Relaxed structures: Ge2Si

A uniaxial stress strained Ge2Si along [001]. Positive strain is tensile. The atoms and the rest of the lattice relaxed, so that the only stress is the imposed one.

Ge2Si (Pmn21), relaxed in LDA (VASP):
{"group": "Pmn2_1", "cell": {"a": 3.922, "b": 11.775, "c": 5.531}, "sites": [["Ge", "2a", 0, 0.0864, 0.0066], ["Ge", "2a", 0, 0.4173, 0.9971], ["Ge", "2a", 0, 0.7462, 0.9965], ["Ge", "2a", 0, 0.915, 0.2506], ["Si", "2a", 0, 0.253, 0.25], ["Si", "2a", 0, 0.582, 0.2492]]}

Ge2Si (Pmn21), -1.5% uniaxial strain along [001], relaxed in LDA (VASP):
{"group": "Pmn2_1", "cell": {"a": 3.939, "b": 11.827, "c": 5.448}, "sites": [["Ge", "2a", 0, 0.0864, 0.0066], ["Ge", "2a", 0, 0.4174, 0.9971], ["Ge", "2a", 0, 0.7462, 0.9965], ["Ge", "2a", 0, 0.915, 0.2505], ["Si", "2a", 0, 0.253, 0.25], ["Si", "2a", 0, 0.582, 0.2492]]}

Ge2Si (Pmn21), -3% uniaxial strain along [001], relaxed in LDA (VASP):
{"group": "Pmn2_1", "cell": {"a": 3.958, "b": 11.886, "c": 5.365}, "sites": [["Ge", "2a", 0, 0.0865, 0.0065], ["Ge", "2a", 0, 0.4174, 0.9973], ["Ge", "2a", 0, 0.7462, 0.9965], ["Ge", "2a", 0, 0.9151, 0.2502], ["Si", "2a", 0, 0.2529, 0.2501], ["Si", "2a", 0, 0.582, 0.2495]]}

Ge2Si (Pmn21), -4.5% uniaxial strain along [001], relaxed in LDA (VASP):
{"group": "Pmn2_1", "cell": {"a": 3.977, "b": 11.943, "c": 5.282}, "sites": [["Ge", "2a", 0, 0.0864, 0.0065], ["Ge", "2a", 0, 0.4173, 0.9973], ["Ge", "2a", 0, 0.7461, 0.9964], ["Ge", "2a", 0, 0.9151, 0.25], ["Si", "2a", 0, 0.2529, 0.2501], ["Si", "2a", 0, 0.582, 0.2496]]}

Ge2Si (Pmn21), -4.5% uniaxial strain along [001], other dimensions held, relaxed in LDA (VASP):
{"group": "Pmn2_1", "cell": {"a": 3.922, "b": 11.775, "c": 5.282}, "sites": [["Ge", "2a", 0, 0.0864, 0.0065], ["Ge", "2a", 0, 0.4173, 0.9973], ["Ge", "2a", 0, 0.7461, 0.9965], ["Ge", "2a", 0, 0.9151, 0.2499], ["Si", "2a", 0, 0.2529, 0.2502], ["Si", "2a", 0, 0.582, 0.2497]]}
